HoGdPt2Ge4 (C2/m)

The starting structure is that of HoPtGe2 (C2/m), with the Ho on one of its sites replaced by Gd.

Method
VASP relaxed the atoms and the lattice in PBE+U, with PBE PAW potentials (Ge_d, Gd, Ho_3, Pt), a 520 eV cutoff, Gaussian smearing of 0.1 eV, U = 6 eV on Gd f and 4×4×6 k-points along the computed cell's own vectors. The spins are collinear and spin–orbit coupling is left out, so no moment has an orbital part. An atom's moment is the part within a sphere round it, so the atoms' moments needn't add up to the cell's. In a test, a search of spin orders like the one below ended with antiparallel spins for three in four known antiferromagnets, and with parallel ones for seven in eight ferromagnets.

Computing times, on virtual CPUs of a shared Intel Xeon server
Method | k-points | Work | Runs | Total CPU time
PBE+U (VASP) | 4×4×6 | 1 cell of 16 atoms, relaxed | 9 | 19 h
A total includes any relaxation, mostly from another method's geometry, and further runs for band edges, spin states, other properties or references, whose cells and meshes can differ.

The relaxed crystal lies within 0.1 Å of the higher symmetry Immm. In a test of crystals so near a higher symmetry, about one in twenty had stopped over 1 meV per atom short of its minimum. The 4f electrons of Ho are frozen in the core, as in Ho³⁺, so no computed moment includes theirs. By Hund's rules the free ion has 10 μB, from spin and orbit together, and a crystal's field can lower that. The PBE+U formation energy is against the pure elements, each relaxed by the same method, and has no fitted corrections. In a test on known compounds, such values lay typically 0.05 eV per atom from measured enthalpies, and over 0.18 in one case of ten. It doesn't show whether the crystal is stable against other compounds.

Structure
The crystal is monoclinic (C2/m). Its 16-atom cell in POSCAR format:
HoGdPt2Ge4
1.0
8.5109 -4.4087 -0.0178
8.5109 4.4087 -0.0178
-1.1119 0 4.2249
Ge Gd Ho Pt
8 2 2 4
Direct
0.9524 0.6506 0.3016
0.9261 0.9261 0.9289
0.3494 0.0476 0.6984
0.0476 0.3494 0.6984
0.6506 0.9524 0.3016
0.4261 0.4261 0.9247
0.0739 0.0739 0.0711
0.5739 0.5739 0.0753
0.7022 0.7022 0.7026
0.2978 0.2978 0.2974
0.2676 0.7324 0.5
0.7324 0.2676 0.5
0.8977 0.3963 0.1472
0.1023 0.6037 0.8528
0.3963 0.8977 0.1472
0.6037 0.1023 0.8528

Spin moments in μB, without the 4f electrons of Ho, in the same order of atoms:
PBE+U: 0.00 0.00 0.00 0.00 0.00 0.01 0.00 −0.01 6.91 −6.91 0.00 0.00 0.00 0.00 0.00 0.00

Results
Property | Method and value
Net spin moment of the 16-atom cell, without the 4f electrons of Ho | PBE+U gives 0.00 μB
Formation energy | PBE+U gives −0.836 eV/atom
Volume | PBE+U gives 19.80 Å³ per atom

In PBE+U the state given has antiparallel spins that cancel, and no gap or one of under 0.1 eV. Its spins started with sizes of 7 μB on Gd. The crystal was first relaxed from a start with parallel spins, and one other pattern of signs was then tried at that geometry. That lay 1 meV per atom of Gd below the first state, so it was relaxed in its turn and is the one given. The first had parallel spins, with a net moment of 14.20 μB for this cell. So small a difference leaves the true order open. The relaxation kept the symmetry of the atoms and their starting spins. Any distortions of under 0.02 Å were then averaged out.